Relaxed structures: NbWIr6

One point defect at a time was put into NbWIr6: Ir vacancy (site 1 of 2); Ir vacancy (site 2 of 2); H interstitial. The perfect cell has 24 atoms. Its lattice was held, and the atoms relaxed.

A neutral Ir vacancy (site 1 of 2) in NbWIr6 (P-6m2), 24-atom cell, relaxed in r2SCAN:
23
Lattice="2.7636 -4.7867 4.4208 2.7636 4.7867 4.4208 -5.5272 0 4.4208" pbc="T T T"
Ir 1.386 -2.404 4.418
Nb -0.035 -0.077 4.421
Nb -5.521 -0.004 4.421
Ir -2.753 0.003 4.439
Ir -1.372 2.386 4.45
Ir 1.372 2.374 4.415
Ir 1.33 -3.976 6.621
Ir -1.366 -3.939 6.637
W -2.728 -1.621 6.607
Ir -0.017 -1.615 6.642
W 2.759 -1.593 6.631
Ir -4.141 0.81 6.631
Ir -1.405 0.811 6.631
Ir 1.39 0.823 6.621
Ir 4.108 0.836 6.641
Ir -2.772 3.182 6.631
Ir 2.729 3.152 6.626
W 0.039 3.173 6.655
Ir -1.37 -2.375 8.848
Ir -2.752 -0.004 8.813
Ir 2.775 0.001 8.844
Nb 0.049 0.069 8.841
Ir -1.379 2.383 8.823

A neutral Ir vacancy (site 1 of 2) in NbWIr6 (P-6m2), 24-atom cell, relaxed in PBEsol:
23
Lattice="2.7523 -4.7672 4.4038 2.7523 4.7672 4.4038 -5.5046 0 4.4038" pbc="T T T"
Ir 1.378 -2.395 4.401
Nb -0.033 -0.072 4.404
Nb -5.498 -0.004 4.404
Ir -2.745 0.005 4.421
Ir -1.368 2.377 4.431
Ir 1.367 2.365 4.4
Ir 1.329 -3.961 6.596
Ir -1.359 -3.926 6.611
W -2.719 -1.613 6.581
Ir -0.016 -1.609 6.616
W 2.747 -1.586 6.606
Ir -4.125 0.806 6.607
Ir -1.397 0.807 6.606
Ir 1.386 0.818 6.595
Ir 4.095 0.829 6.615
Ir 2.721 3.14 6.601
Ir -2.76 3.169 6.605
W 0.037 3.162 6.63
Ir -1.365 -2.366 8.812
Ir -2.742 -0.004 8.781
Ir 2.763 0.004 8.811
Nb 0.046 0.065 8.807
Ir -1.377 2.375 8.79

A neutral Ir vacancy (site 2 of 2) in NbWIr6 (P-6m2), 24-atom cell, relaxed in r2SCAN:
23
Lattice="2.7636 -4.7867 4.4208 2.7636 4.7867 4.4208 -5.5272 0 4.4208" pbc="T T T"
Ir -1.357 -2.396 4.438
Ir 1.385 -2.412 4.419
Ir -2.746 0.006 4.423
Nb -0.048 0.022 4.366
Ir -1.373 2.381 4.417
Ir 1.385 2.391 4.421
Nb 2.72 -4.756 4.476
Ir -1.351 -3.975 6.638
W -2.769 -1.592 6.631
Ir 0.003 -1.629 6.625
W 2.731 -1.639 6.636
Ir -1.387 0.832 6.626
Ir 1.39 0.818 6.596
Ir 4.113 0.785 6.636
Ir 2.75 3.144 6.611
W 0.022 3.241 6.626
Ir -4.111 0.833 6.651
Ir -2.777 3.174 6.666
Ir -1.368 -2.413 8.824
Ir -2.755 -0.014 8.839
Nb 0.007 -0.004 8.842
Ir 2.779 -0.002 8.846
Ir -1.365 2.393 8.844

A neutral Ir vacancy (site 2 of 2) in NbWIr6 (P-6m2), 24-atom cell, relaxed in PBEsol:
23
Lattice="2.7523 -4.7672 4.4038 2.7523 4.7672 4.4038 -5.5046 0 4.4038" pbc="T T T"
Ir -1.354 -2.386 4.419
Ir 1.376 -2.402 4.402
Ir -2.736 0.009 4.405
Nb -0.046 0.021 4.35
Ir -1.371 2.37 4.4
Ir 1.379 2.382 4.404
Nb 2.712 -4.738 4.457
Ir -1.346 -3.958 6.612
W -2.758 -1.586 6.606
Ir 0.003 -1.622 6.599
W 2.722 -1.631 6.61
Ir -4.094 0.827 6.625
Ir -1.38 0.825 6.6
Ir 1.383 0.812 6.573
Ir 4.1 0.783 6.612
Ir 2.742 3.132 6.587
Ir -2.763 3.163 6.639
W 0.021 3.226 6.602
Ir -1.363 -2.402 8.793
Ir -2.744 -0.012 8.806
Nb 0.008 -0.005 8.808
Ir 2.766 0.002 8.812
Ir -1.361 2.382 8.81

A neutral H interstitial in NbWIr6 (P-6m2), 24-atom cell, relaxed in r2SCAN:
25
Lattice="2.7636 -4.7867 4.4208 2.7636 4.7867 4.4208 -5.5272 0 4.4208" pbc="T T T"
Ir -1.385 -2.395 4.427
Ir 1.374 -2.393 4.426
Ir -2.762 -0.004 4.427
Nb -0.001 0 4.431
Ir 2.759 -0.002 4.425
Ir -1.387 2.387 4.425
Ir 1.376 2.38 4.442
Nb -5.486 0.022 4.472
Ir -1.352 -3.971 6.638
Ir 1.355 -3.977 6.64
W -2.77 -1.597 6.634
Ir -0.006 -1.624 6.638
W 2.702 -1.629 6.601
Ir -4.118 0.809 6.641
Ir -1.408 0.811 6.64
Ir 1.403 0.814 6.637
Ir 4.119 0.838 6.623
Ir -2.739 3.147 6.623
W -0.007 3.184 6.643
Ir 2.764 3.161 6.641
H 4.211 -0.759 7.564
Ir -1.386 -2.393 8.845
Nb 0.003 0.003 8.839
Ir -1.382 2.391 8.85
Ir 2.746 0.002 8.862

A neutral H interstitial in NbWIr6 (P-6m2), 24-atom cell, relaxed in PBEsol:
25
Lattice="2.7523 -4.7672 4.4038 2.7523 4.7672 4.4038 -5.5046 0 4.4038" pbc="T T T"
Ir -1.377 -2.386 4.407
Ir 1.369 -2.383 4.405
Nb -5.462 0.023 4.45
Ir -2.749 -0.002 4.408
Nb -0.001 0 4.412
Ir 2.749 0 4.406
Ir -1.381 2.378 4.407
Ir 1.373 2.369 4.423
Ir -1.348 -3.956 6.61
Ir 1.352 -3.961 6.613
W -2.757 -1.59 6.606
Ir -0.005 -1.615 6.61
W 2.695 -1.62 6.572
Ir -4.102 0.806 6.614
Ir -1.399 0.808 6.612
Ir 1.396 0.81 6.609
Ir 4.105 0.831 6.596
Ir -2.73 3.139 6.597
W -0.005 3.172 6.616
Ir 2.753 3.151 6.613
H 4.167 -0.772 7.593
Ir -1.377 -2.383 8.809
Nb 0.002 0.002 8.804
Ir 2.736 0.006 8.826
Ir -1.376 2.381 8.814
